Relaxed structures: Ge2SiC

In Ge2SiC, one Ge atom in 16 was replaced by Al, P or Sb. All runs used one cell of 32 atoms, in which the atoms and the lattice relaxed.

Ge2SiC (P-4m2), relaxed in r2SCAN (VASP):
{"group": "P-4m2", "cell": {"a": 3.57, "c": 5.148}, "sites": [["C", "1b", 0.5, 0.5, 0], ["Ge", "2g", 0, 0.5, 0.2119], ["Si", "1d", 0, 0, 0.5]]}

Al substituting for Ge in Ge2SiC (P-4m2), 1 in 16, relaxed in r2SCAN (VASP):
{"group": "Fmm2", "cell": {"a": 14.046, "b": 14.303, "c": 10.413}, "sites": [["Al", "4a", 0, 0, 0.4619], ["C", "8c", 0, 0.125, 0.8773], ["C", "8c", 0, 0.1283, 0.3733], ["C", "16e", 0.2492, 0.1251, 0.3761], ["Ge", "4a", 0, 0, 0.9801], ["Ge", "8b", 0.25, 0.25, 0.4805], ["Ge", "8c", 0, 0.2496, 0.4796], ["Ge", "8d", 0.2464, 0, 0.481], ["Ge", "16e", 0.1246, 0.1269, 0.268], ["Ge", "16e", 0.1254, 0.1247, 0.7705], ["Si", "8d", 0.1181, 0, 0.6295], ["Si", "8d", 0.1263, 0, 0.1278], ["Si", "16e", 0.1252, 0.2487, 0.6254]]}

Al substituting for Ge in Ge2SiC (P-4m2), 1 in 16, relaxed in PBEsol (GPAW):
{"group": "Fmm2", "cell": {"a": 13.958, "b": 14.334, "c": 10.457}, "sites": [["Al", "4a", 0, 0, 0.4569], ["C", "8c", 0, 0.1252, 0.8783], ["C", "8c", 0, 0.1291, 0.3724], ["C", "16e", 0.2491, 0.1249, 0.3763], ["Ge", "4a", 0, 0, 0.9794], ["Ge", "8b", 0.25, 0.25, 0.4785], ["Ge", "8c", 0, 0.2496, 0.4786], ["Ge", "8d", 0.2448, 0, 0.48], ["Ge", "16e", 0.125, 0.1272, 0.2683], ["Ge", "16e", 0.1252, 0.1245, 0.772], ["Si", "8d", 0.1149, 0, 0.6303], ["Si", "8d", 0.1271, 0, 0.1283], ["Si", "16e", 0.1256, 0.2482, 0.626]]}

P substituting for Ge in Ge2SiC (P-4m2), 1 in 16, relaxed in r2SCAN (VASP):
{"group": "Fmm2", "cell": {"a": 14.253, "b": 14.331, "c": 10.205}, "sites": [["C", "8c", 0, 0.1161, 0.3811], ["C", "8c", 0, 0.1254, 0.8748], ["C", "16e", 0.249, 0.1242, 0.874], ["Ge", "4a", 0, 0, 0.9803], ["Ge", "8b", 0.25, 0.25, 0.481], ["Ge", "8c", 0, 0.2493, 0.4816], ["Ge", "8d", 0.2489, 0, 0.4789], ["Ge", "16e", 0.1232, 0.1251, 0.768], ["Ge", "16e", 0.1258, 0.1231, 0.2708], ["P", "4a", 0, 0, 0.4783], ["Si", "8d", 0.1207, 0, 0.6196], ["Si", "8d", 0.1263, 0, 0.1245], ["Si", "16e", 0.1244, 0.249, 0.1268]]}

P substituting for Ge in Ge2SiC (P-4m2), 1 in 16, relaxed in PBEsol (GPAW):
{"group": "Fmm2", "cell": {"a": 14.243, "b": 14.32, "c": 10.223}, "sites": [["C", "8c", 0, 0.1157, 0.3814], ["C", "8c", 0, 0.1256, 0.8749], ["C", "16e", 0.249, 0.1244, 0.8741], ["Ge", "4a", 0, 0, 0.9791], ["Ge", "8b", 0.25, 0.25, 0.48], ["Ge", "8c", 0, 0.2487, 0.48], ["Ge", "8d", 0.2488, 0, 0.4778], ["Ge", "16e", 0.1233, 0.1252, 0.7689], ["Ge", "16e", 0.1255, 0.123, 0.272], ["P", "4a", 0, 0, 0.4777], ["Si", "8d", 0.1205, 0, 0.6197], ["Si", "8d", 0.1263, 0, 0.1244], ["Si", "16e", 0.1242, 0.2489, 0.1267]]}

Sb substituting for Ge in Ge2SiC (P-4m2), 1 in 16, relaxed in r2SCAN (VASP):
{"group": "Fmm2", "cell": {"a": 14.382, "b": 14.48, "c": 10.301}, "sites": [["C", "8c", 0, 0.1231, 0.8757], ["C", "8c", 0, 0.1344, 0.3691], ["C", "16e", 0.2497, 0.1258, 0.8755], ["Ge", "4a", 0, 0, 0.981], ["Ge", "8b", 0.25, 0.25, 0.4806], ["Ge", "8c", 0, 0.2458, 0.9808], ["Ge", "8d", 0.2477, 0, 0.9791], ["Ge", "16e", 0.1248, 0.1265, 0.7711], ["Ge", "16e", 0.1269, 0.1268, 0.2667], ["Sb", "4a", 0, 0, 0.4809], ["Si", "8d", 0.1241, 0, 0.1263], ["Si", "8d", 0.1338, 0, 0.6334], ["Si", "16e", 0.1253, 0.2492, 0.6238]]}

Sb substituting for Ge in Ge2SiC (P-4m2), 1 in 16, relaxed in PBEsol (GPAW):
{"group": "Fmm2", "cell": {"a": 14.363, "b": 14.467, "c": 10.313}, "sites": [["C", "8c", 0, 0.123, 0.8756], ["C", "8c", 0, 0.1335, 0.3697], ["C", "16e", 0.2497, 0.1258, 0.8754], ["Ge", "4a", 0, 0, 0.9802], ["Ge", "8b", 0.25, 0.25, 0.4796], ["Ge", "8c", 0, 0.2459, 0.9795], ["Ge", "8d", 0.2476, 0, 0.9773], ["Ge", "16e", 0.1247, 0.1266, 0.7719], ["Ge", "16e", 0.1268, 0.1267, 0.268], ["Sb", "4a", 0, 0, 0.4811], ["Si", "8d", 0.1243, 0, 0.1264], ["Si", "8d", 0.1343, 0, 0.6329], ["Si", "16e", 0.1251, 0.2493, 0.6238]]}
